Crystal record: Sn2TeSe3 (Cm)

Sn2TeSe3 was derived from SiSe2 (Ibam) by replacing 25% of the Se by Te in an ordered pattern, then replacing Si by Sn.

Method
We optimised the atoms and lattice with plane-wave r2SCAN+D3(BJ) in our DFT code, keeping the symmetry. We then ran the hybrid HSE06+D3(BJ) (VASP) on the result. For comparison we relaxed it with rVV10 (our DFT code) and SCAN+rVV10 (VASP).

Computing times, on virtual CPUs of a shared Intel Xeon server
Method | k-points | One run
r2SCAN+D3(BJ) (our DFT code) | 7×7×7 | 2.6 min on 4 CPUs
rVV10 (our DFT code) | 7×7×7 | 3.1 min on 2 CPUs
r2SCAN+rVV10 (our DFT code) | 7×7×7 | 3.6 min on 1 CPU
SCAN+rVV10 (VASP) | 7×7×7 | not given
HSE06+D3(BJ) (VASP) | 4×4×4 | not given
One run is the wall time to compute the 6-atom cell from scratch, at fixed geometry with those k-points, plus any analysis of its bands, orbitals and charges, which differs between methods.

An atom moved by 1.0 Å as the cell relaxed, so its bonds may not be those that it was built with. The cell's proportions changed by 84% as it relaxed. Spin-orbit coupling is left out of the properties listed below, though the crystal holds Te. SCAN+rVV10 is the meta-GGA SCAN with nonlocal correlation for dispersion forces. SCAN+rVV10 typically makes a semiconductor's gap 0.8 eV too narrow. The density of states is a broadened average over interpolated bands, and can be 20% or more from the value at the Fermi level itself.

Structure
data_Sn2TeSe3
_symmetry_space_group_name_H-M 'Cm'
_symmetry_Int_Tables_number 8
_cell_length_a 14.394
_cell_length_b 3.911
_cell_length_c 6.74
_cell_angle_alpha 90
_cell_angle_beta 117.63
_cell_angle_gamma 90
loop_
_atom_site_label
_atom_site_fract_x
_atom_site_fract_y
_atom_site_fract_z
Sn1 0.7525 0 0.755
Sn2 0.2532 0 0.2508
Te1 0.1118 0 0.4465
Se1 0.8751 0 0.5427
Se2 0.3754 0 0.0397
Se3 0.632 0 0.9654

Properties
Property | r2SCAN+D3(BJ) | HSE06+D3(BJ) | rVV10 | SCAN+rVV10
Band gap (eV) | 0.21 | 0.53 | 0.00 | 0.11
Formation energy (eV/atom) | −0.349 | n/a | −0.230 | −0.256
Volume per atom (Å³) | 28.02 | n/a | 28.53 | 28.05
Density of states at E_F (states/eV per atom) | n/a | n/a | 0.33 | n/a
Highest phonon at Γ (cm⁻¹) | 236 | n/a | 199 | n/a

Stability
At 0 K, r2SCAN+D3(BJ) finds no imaginary vibration at the zone centre.